Relaxed structures: TiWAl6

In TiWAl6, one Ti atom in 4 was replaced by Sc, Nb or Hf. All runs used one cell of 32 atoms, in which the atoms and the lattice relaxed.

Sc substituting for Ti in TiWAl6 (P4/mmm), 1 in 4, relaxed in PBE (Quantum ESPRESSO):
{"group": "I4/mmm", "cell": {"a": 7.661, "c": 17.019}, "sites": [["Al", "4d", 0, 0.5, 0.25], ["Al", "4e", 0, 0, 0.2523], ["Al", "8h", 0.2466, 0.2466, 0], ["Al", "16n", 0, 0.2485, 0.1254], ["Al", "16n", 0, 0.2526, 0.3739], ["Sc", "2b", 0, 0, 0.5], ["Ti", "2a", 0, 0, 0], ["Ti", "4c", 0, 0.5, 0], ["W", "8f", 0.25, 0.25, 0.25]]}

Nb substituting for Ti in TiWAl6 (P4/mmm), 1 in 4, relaxed in PBE (Quantum ESPRESSO):
{"group": "I4/mmm", "cell": {"a": 7.645, "c": 16.908}, "sites": [["Al", "4d", 0, 0.5, 0.25], ["Al", "4e", 0, 0, 0.2487], ["Al", "8h", 0.2483, 0.2483, 0], ["Al", "16n", 0, 0.2502, 0.1246], ["Al", "16n", 0, 0.2509, 0.3748], ["Nb", "2b", 0, 0, 0.5], ["Ti", "2a", 0, 0, 0], ["Ti", "4c", 0, 0.5, 0], ["W", "8f", 0.25, 0.25, 0.25]]}

Hf substituting for Ti in TiWAl6 (P4/mmm), 1 in 4, relaxed in PBE (Quantum ESPRESSO):
{"group": "I4/mmm", "cell": {"a": 7.664, "c": 16.993}, "sites": [["Al", "4d", 0, 0.5, 0.25], ["Al", "4e", 0, 0, 0.2507], ["Al", "8h", 0.2457, 0.2457, 0], ["Al", "16n", 0, 0.2492, 0.1253], ["Al", "16n", 0, 0.2522, 0.374], ["Hf", "2b", 0, 0, 0.5], ["Ti", "2a", 0, 0, 0], ["Ti", "4c", 0, 0.5, 0], ["W", "8f", 0.25, 0.25, 0.25]]}
